Relaxed structures: WMoSe2Te2

A uniaxial stress strained WMoSe2Te2 along [100]. Positive strain is tensile. Indices refer to the conventional cell of the ordered crystal (P21/m). The atoms and the rest of the lattice relaxed, so that the only stress is the imposed one.

WMoSe2Te2 (P21/m), relaxed in PBE+D3(BJ) (VASP):
{"group": "P2_1/m", "cell": {"a": 6.258, "b": 3.31, "c": 13.228, "beta": 99.17}, "sites": [["Mo", "2e", 0.1822, 0.25, 0.0074], ["Se", "2e", 0.1242, 0.75, 0.1423], ["Se", "2e", 0.4688, 0.25, 0.6441], ["Te", "2e", 0.0262, 0.25, 0.3819], ["Te", "2e", 0.3938, 0.75, 0.8829], ["W", "2e", 0.3245, 0.75, 0.5072]]}

WMoSe2Te2 (P21/m), +0.75% uniaxial strain along [100], relaxed in PBE+D3(BJ) (VASP):
{"group": "P2_1/m", "cell": {"a": 6.305, "b": 3.3, "c": 13.208, "beta": 99.43}, "sites": [["Mo", "2e", 0.1822, 0.25, 0.0072], ["Se", "2e", 0.1246, 0.75, 0.1424], ["Se", "2e", 0.4701, 0.25, 0.6443], ["Te", "2e", 0.0246, 0.25, 0.382], ["Te", "2e", 0.3939, 0.75, 0.883], ["W", "2e", 0.3248, 0.75, 0.507]]}

WMoSe2Te2 (P21/m), +1.5% uniaxial strain along [100], relaxed in PBE+D3(BJ) (VASP):
{"group": "P2_1/m", "cell": {"a": 6.352, "b": 3.288, "c": 13.194, "beta": 99.7}, "sites": [["Mo", "2e", 0.1823, 0.25, 0.007], ["Se", "2e", 0.1247, 0.75, 0.1424], ["Se", "2e", 0.4716, 0.25, 0.6444], ["Te", "2e", 0.0229, 0.25, 0.3819], ["Te", "2e", 0.3939, 0.75, 0.883], ["W", "2e", 0.325, 0.75, 0.5068]]}

WMoSe2Te2 (P21/m), +2.25% uniaxial strain along [100], relaxed in PBE+D3(BJ) (VASP):
{"group": "P2_1/m", "cell": {"a": 6.399, "b": 3.272, "c": 13.199, "beta": 99.96}, "sites": [["Mo", "2e", 0.1824, 0.25, 0.0067], ["Se", "2e", 0.1247, 0.75, 0.1423], ["Se", "2e", 0.4734, 0.25, 0.6444], ["Te", "2e", 0.0211, 0.25, 0.3817], ["Te", "2e", 0.3938, 0.75, 0.8829], ["W", "2e", 0.3252, 0.75, 0.5066]]}

WMoSe2Te2 (P21/m), +2.25% uniaxial strain along [100], other dimensions held, relaxed in PBE+D3(BJ) (VASP):
{"group": "P2_1/m", "cell": {"a": 6.399, "b": 3.31, "c": 13.236, "beta": 99.37}, "sites": [["Mo", "2e", 0.1817, 0.25, 0.0068], ["Se", "2e", 0.1234, 0.75, 0.1414], ["Se", "2e", 0.4692, 0.25, 0.6434], ["Te", "2e", 0.0252, 0.25, 0.3833], ["Te", "2e", 0.3956, 0.75, 0.8843], ["W", "2e", 0.3255, 0.75, 0.5068]]}
